Relaxed structures: VO2

In VO2, every V atom was replaced by Mo or Ta. Each began in the structure of VO2, and the atoms and the lattice relaxed within its symmetry.

VO2 (P42/mnm), spin-polarized, relaxed in mBEEF (VASP):
{"group": "P4_2/mnm", "cell": {"a": 4.565, "c": 2.835}, "sites": [["O", "4g", 0.1994, 0.8006, 0], ["V", "2b", 0, 0, 0.5]]}

MoO2 (P42/mnm), spin-polarized, relaxed in mBEEF (VASP):
{"group": "P4_2/mnm", "cell": {"a": 4.64, "c": 3.179}, "sites": [["Mo", "2b", 0, 0, 0.5], ["O", "4g", 0.1956, 0.8044, 0]]}

TaO2 (P42/mnm), unstable to distortion according to a learned potential, relaxed in mBEEF (VASP):
{"group": "P4_2/mnm", "cell": {"a": 4.954, "c": 2.839}, "sites": [["O", "4g", 0.2145, 0.7855, 0], ["Ta", "2b", 0, 0, 0.5]]}

TaO2 (P42/mnm), unstable to distortion according to a learned potential, relaxed in vdW-DF-cx (SIESTA):
{"group": "P4_2/mnm", "cell": {"a": 4.954, "c": 2.862}, "sites": [["O", "4g", 0.2135, 0.7865, 0], ["Ta", "2b", 0, 0, 0.5]]}

MoO2 (P42/mnm), held on the lattice of VO2, relaxed in r2SCAN (our DFT code):
{"group": "P4_2/mnm", "cell": {"a": 4.54, "c": 2.83}, "sites": [["Mo", "2b", 0, 0, 0.5], ["O", "4g", 0.2102, 0.7898, 0]]}

MoO2 (P42/mnm), held on the lattice of VO2, relaxed in PBEsol (our DFT code):
{"group": "P4_2/mnm", "cell": {"a": 4.536, "c": 2.803}, "sites": [["Mo", "2b", 0, 0, 0.5], ["O", "4g", 0.2107, 0.7893, 0]]}

MoO2 (P42/mnm), held on the lattice of VO2, relaxed in mBEEF (VASP):
{"group": "P4_2/mnm", "cell": {"a": 4.565, "c": 2.835}, "sites": [["Mo", "2b", 0, 0, 0.5], ["O", "4g", 0.211, 0.789, 0]]}

MoO2 (P42/mnm), held on the lattice of VO2, relaxed in HSE06 (our DFT code):
{"group": "P4_2/mnm", "cell": {"a": 4.524, "c": 2.846}, "sites": [["Mo", "2b", 0, 0, 0.5], ["O", "4g", 0.2103, 0.7897, 0]]}
